Crystal record: Nb4Ir4Ga2BiSb (I-4)

This crystal was derived from Nb2Co2GaBi (I-42d) by replacing Co by Ir, then replacing 50% of the Bi by Sb in an ordered pattern.

The geometry is from HSE06 (our DFT code, 420 eV cutoff) under symmetry constraints. Values from r2SCAN (our DFT code) and the machine-learned potential MACE-MPA-0+D3(BJ) follow a separate relaxation.

Computing times, on virtual CPUs of a shared AMD EPYC server
Method | k-points | One run
HSE06 (our DFT code) | 6×6×6 | 86 s on 8 CPUs
r2SCAN (our DFT code) | 6×6×6 | 2.7 min on 1 CPU
MS0 (VASP) | 6×6×6 | not given
r2SCAN+rVV10 (our DFT code) | 6×6×6 | 84 s on 1 CPU
PBE0 (our DFT code) | 3×3×3 | 65 s on 2 CPUs
MACE-MPA-0+D3(BJ) | n/a | under 1 s on 1 CPU
One run is the wall time to compute the 12-atom cell from scratch, at fixed geometry with those k-points, plus any analysis of its bands, orbitals and charges, which differs between methods. Semilocal runs correct the energies, forces and stresses of PBE0 (our DFT code) for a coarse k-mesh, and a single run's time leaves them out.

Spin-orbit coupling is left out of the properties listed below, though the crystal holds Bi, Ir and Sb.

data_Nb4Ir4Ga2BiSb
_symmetry_space_group_name_H-M 'I-4'
_symmetry_Int_Tables_number 82
_cell_length_a 6.112
_cell_length_b 6.112
_cell_length_c 12.207
_cell_angle_alpha 90
_cell_angle_beta 90
_cell_angle_gamma 90
loop_
_atom_site_label
_atom_site_fract_x
_atom_site_fract_y
_atom_site_fract_z
Ir1 0.2544 0.2579 0.3736
Ga1 0 0.5 0.25
Ga2 0 0 0
Nb1 0 0.5 0.0057
Nb2 0 0 0.2437
Sb1 0.5 0 0.25
Bi1 0 0 0.5

Property | HSE06 | r2SCAN | MACE-MPA-0+D3(BJ)
Band gap (eV) | 1.04 | 0.62 | n/a
Formation energy (eV/atom) | −0.668 | −0.582 | −0.314
Volume per atom (Å³) | 19.00 | 19.25 | 19.28
Bulk modulus (GPa) | n/a | n/a | 179
Harmonic-mean hole mass (m_e) | 0.46 | 0.46 | n/a
Shear modulus (GPa) | n/a | n/a | 64

In HSE06 the gap is direct. PBE0 typically makes a semiconductor's gap 0.5 eV too wide. The hybrid PBE0 in our DFT code disagrees on the band gap, giving 1.70 eV. Local-orbital vdW-DF-cx in the program SIESTA disagrees on the band gap, giving 0.32 eV.

At 0 K, PBEsol in our DFT code finds no imaginary vibration at the zone centre.